Relaxed structures: HfTi3O8

A uniaxial stress strained HfTi3O8 along [010]. Positive strain is tensile. Indices refer to the conventional cell of the ordered crystal (Immm). On the tetragonal axes of the simpler crystal in which Ti and Hf aren't told apart, [010] is of the type <110>. The atoms and the rest of the lattice relaxed, so that the only stress is the imposed one.

HfTi3O8 (Immm), -1% uniaxial strain along [010], relaxed in PBE (Quantum ESPRESSO):
{"group": "Immm", "cell": {"a": 6.609, "b": 6.626, "c": 12.191}, "sites": [["Hf", "4j", 0, 0.5, 0.1294], ["O", "4g", 0, 0.2948, 0], ["O", "4h", 0, 0.3064, 0.5], ["O", "8l", 0, 0.2999, 0.2602], ["O", "8m", 0.1878, 0, 0.3765], ["O", "8m", 0.1931, 0, 0.1264], ["Ti", "2a", 0, 0, 0], ["Ti", "2c", 0, 0, 0.5], ["Ti", "4i", 0, 0, 0.2498], ["Ti", "4j", 0, 0.5, 0.3793]]}

HfTi3O8 (Immm), +1% uniaxial strain along [010], relaxed in PBE (Quantum ESPRESSO):
{"group": "Immm", "cell": {"a": 6.639, "b": 6.743, "c": 12.115}, "sites": [["Hf", "4i", 0, 0, 0.1293], ["O", "4e", 0.2048, 0, 0], ["O", "4f", 0.1932, 0, 0.5], ["O", "8l", 0, 0.3082, 0.3734], ["O", "8l", 0, 0.3116, 0.1234], ["O", "8m", 0.1994, 0, 0.2608], ["Ti", "2b", 0, 0.5, 0.5], ["Ti", "2d", 0, 0.5, 0], ["Ti", "4i", 0, 0, 0.3791], ["Ti", "4j", 0, 0.5, 0.2503]]}

HfTi3O8 (Immm), +2% uniaxial strain along [010], relaxed in PBE (Quantum ESPRESSO):
{"group": "Immm", "cell": {"a": 6.645, "b": 6.809, "c": 12.083}, "sites": [["Hf", "4j", 0, 0.5, 0.3707], ["O", "4e", 0.2045, 0.5, 0.5], ["O", "4f", 0.1929, 0.5, 0], ["O", "8l", 0, 0.1885, 0.3766], ["O", "8l", 0, 0.1909, 0.1267], ["O", "8m", 0.199, 0.5, 0.239], ["Ti", "2a", 0, 0, 0], ["Ti", "2c", 0, 0, 0.5], ["Ti", "4i", 0, 0, 0.2497], ["Ti", "4j", 0, 0.5, 0.1209]]}

HfTi3O8 (Immm), +2% uniaxial strain along [010], other dimensions held, relaxed in PBE (Quantum ESPRESSO):
{"group": "Immm", "cell": {"a": 6.632, "b": 6.809, "c": 12.151}, "sites": [["Hf", "4j", 0, 0.5, 0.3708], ["O", "4e", 0.2042, 0.5, 0.5], ["O", "4f", 0.1927, 0.5, 0], ["O", "8l", 0, 0.1884, 0.3766], ["O", "8l", 0, 0.1907, 0.1268], ["O", "8m", 0.1988, 0.5, 0.239], ["Ti", "2a", 0, 0, 0], ["Ti", "2c", 0, 0, 0.5], ["Ti", "4i", 0, 0, 0.2498], ["Ti", "4j", 0, 0.5, 0.121]]}
